Relaxed structures: Sr3VN3

One point defect at a time was put into Sr3VN3: N vacancy (site 1 of 2); N interstitial. The perfect cell has 28 atoms. Its lattice was held, and the atoms relaxed.

Sr3VN3 (Cmcm), relaxed in r2SCAN:
{"group": "Cmcm", "cell": {"a": 8.887, "b": 10.871, "c": 5.413}, "sites": [["N", "4c", 0, 0.1309, 0.25], ["N", "8g", 0.1834, 0.3708, 0.25], ["Sr", "4c", 0, 0.1093, 0.75], ["Sr", "8g", 0.208, 0.3841, 0.75], ["V", "4c", 0, 0.2988, 0.25]]}

A neutral N vacancy (site 1 of 2) in Sr3VN3 (Cmcm), 28-atom cell, spin-polarized, relaxed in HSE06:
{"group": "Imm2", "cell": {"a": 8.869, "b": 10.798, "c": 10.839}, "sites": [["N", "2a", 0, 0, 0.1312], ["N", "4c", 0.1828, 0, 0.3706], ["N", "4c", 0.1913, 0.5, 0.3746], ["N", "4d", 0, 0.2505, 0.8671], ["N", "8e", 0.1836, 0.2484, 0.6291], ["Sr", "2a", 0, 0, 0.8891], ["Sr", "2b", 0, 0.5, 0.8773], ["Sr", "4c", 0.209, 0, 0.6158], ["Sr", "4c", 0.2097, 0.5, 0.6145], ["Sr", "4d", 0, 0.2457, 0.1085], ["Sr", "8e", 0.2091, 0.249, 0.3838], ["V", "2a", 0, 0, 0.299], ["V", "2b", 0, 0.5, 0.3185], ["V", "4d", 0, 0.2491, 0.6998]]}

A neutral N vacancy (site 1 of 2) in Sr3VN3 (Cmcm), 28-atom cell, spin-polarized, relaxed in PBEsol:
{"group": "Imm2", "cell": {"a": 8.813, "b": 10.726, "c": 10.793}, "sites": [["N", "2a", 0, 0, 0.132], ["N", "4c", 0.1845, 0, 0.3717], ["N", "4c", 0.1865, 0.5, 0.3755], ["N", "4d", 0, 0.2494, 0.8671], ["N", "8e", 0.1851, 0.2489, 0.6285], ["Sr", "2a", 0, 0, 0.8891], ["Sr", "2b", 0, 0.5, 0.8814], ["Sr", "4c", 0.2076, 0, 0.6151], ["Sr", "4c", 0.2078, 0.5, 0.6158], ["Sr", "4d", 0, 0.2454, 0.1083], ["Sr", "8e", 0.2069, 0.2494, 0.3836], ["V", "2a", 0, 0, 0.2999], ["V", "2b", 0, 0.5, 0.3116], ["V", "4d", 0, 0.2493, 0.6996]]}

A neutral N vacancy (site 1 of 2) in Sr3VN3 (Cmcm), 28-atom cell, spin-polarized, relaxed in r2SCAN:
{"group": "Imm2", "cell": {"a": 8.887, "b": 10.826, "c": 10.871}, "sites": [["N", "2a", 0, 0, 0.1317], ["N", "4c", 0.1835, 0, 0.3713], ["N", "4c", 0.1868, 0.5, 0.375], ["N", "4d", 0, 0.2495, 0.8674], ["N", "8e", 0.184, 0.2489, 0.6288], ["Sr", "2a", 0, 0, 0.8896], ["Sr", "2b", 0, 0.5, 0.8804], ["Sr", "4c", 0.2081, 0, 0.6152], ["Sr", "4c", 0.2086, 0.5, 0.6155], ["Sr", "4d", 0, 0.2456, 0.1086], ["Sr", "8e", 0.2078, 0.2494, 0.3837], ["V", "2a", 0, 0, 0.2995], ["V", "2b", 0, 0.5, 0.312], ["V", "4d", 0, 0.2492, 0.7]]}

A neutral N interstitial in Sr3VN3 (Cmcm), 28-atom cell, spin-polarized, relaxed in HSE06:
29
Lattice="4.4346 -5.4195 -5.3991 -4.4346 -5.4195 -5.3991 4.4346 5.4195 -5.3991" pbc="T T T"
N 1.654 -3.916 -12.2
Sr 1.914 -6.545 -12.106
Sr 4.437 -4.218 -12.145
N 2.819 -1.373 -9.659
N 6.055 -1.373 -9.659
N 4.437 -3.99 -9.581
N 1.59 -6.765 -9.461
Sr 0.002 -1.148 -9.484
Sr 2.614 1.25 -9.489
Sr 6.26 1.25 -9.489
N 0.002 -9.358 -9.444
V 0.002 -7.555 -9.439
Sr 1.892 -4.031 -9.449
V 4.437 -2.115 -9.209
N 4.437 -2.093 -7.509
Sr -1.878 -6.637 -6.783
Sr 1.883 -6.637 -6.783
N -1.589 -4.016 -6.753
N 1.594 -4.016 -6.753
V 0.002 -3.204 -6.771
N 0.002 -1.373 -6.846
N 2.785 1.503 -6.801
V 4.437 2.228 -6.791
Sr 4.437 -4.232 -6.735
Sr 2.525 -1.125 -6.707
N 2.849 -1.345 -4.061
Sr 0.002 -1.12 -4.07
Sr 2.547 1.388 -4.05
N 0.002 -1.395 -1.44

A neutral N interstitial in Sr3VN3 (Cmcm), 28-atom cell, spin-polarized, relaxed in PBEsol:
29
Lattice="4.4065 -5.3967 -5.3629 -4.4065 -5.3967 -5.3629 4.4065 5.3967 -5.3629" pbc="T T T"
Sr 4.409 -4.183 -12.077
N 1.65 -3.912 -12.117
Sr 1.897 -6.521 -12.01
N 2.769 -1.355 -9.584
N 6.048 -1.355 -9.584
N 4.409 -3.971 -9.529
N 0.002 -9.318 -9.391
N 1.609 -6.725 -9.409
Sr 1.881 -4.025 -9.381
Sr 0.002 -1.136 -9.421
Sr 2.588 1.247 -9.418
Sr 6.23 1.247 -9.418
V 0.002 -7.511 -9.35
V 4.409 -2.101 -9.165
N 4.409 -2.092 -7.452
N 0.002 -1.379 -6.818
N 2.761 1.485 -6.754
Sr -1.848 -6.611 -6.743
Sr 1.853 -6.611 -6.743
Sr 4.409 -4.214 -6.666
N -1.593 -4.002 -6.71
N 1.597 -4.002 -6.71
V 0.002 -3.196 -6.726
V 4.409 2.212 -6.739
Sr 2.514 -1.124 -6.647
N 2.802 -1.329 -4.046
Sr 0.002 -1.108 -4.046
Sr 2.53 1.372 -4.018
N 0.002 -1.397 -1.457

A neutral N interstitial in Sr3VN3 (Cmcm), 28-atom cell, spin-polarized, relaxed in r2SCAN:
29
Lattice="4.4435 -5.4353 -5.4129 -4.4435 -5.4353 -5.4129 4.4435 5.4353 -5.4129" pbc="T T T"
Sr 4.446 -4.226 -12.18
N 1.664 -3.929 -12.234
Sr 1.92 -6.561 -12.135
N 2.813 -1.372 -9.676
N 6.078 -1.372 -9.676
N 4.446 -3.998 -9.609
N 0.002 -9.381 -9.478
V 0.002 -7.571 -9.45
N 1.602 -6.779 -9.495
Sr 1.892 -4.046 -9.472
Sr 0.002 -1.154 -9.508
Sr 2.621 1.254 -9.514
Sr 6.271 1.254 -9.514
V 4.446 -2.12 -9.23
N 4.446 -2.102 -7.513
N 0.002 -1.379 -6.868
Sr -1.876 -6.66 -6.799
Sr 1.88 -6.66 -6.799
N -1.598 -4.033 -6.774
N 1.603 -4.033 -6.774
V 0.002 -3.216 -6.789
N 2.784 1.506 -6.821
V 4.446 2.231 -6.808
Sr 4.446 -4.25 -6.744
Sr 2.528 -1.125 -6.722
N 2.846 -1.343 -4.082
Sr 0.002 -1.125 -4.082
Sr 2.556 1.389 -4.059
N 0.002 -1.401 -1.452
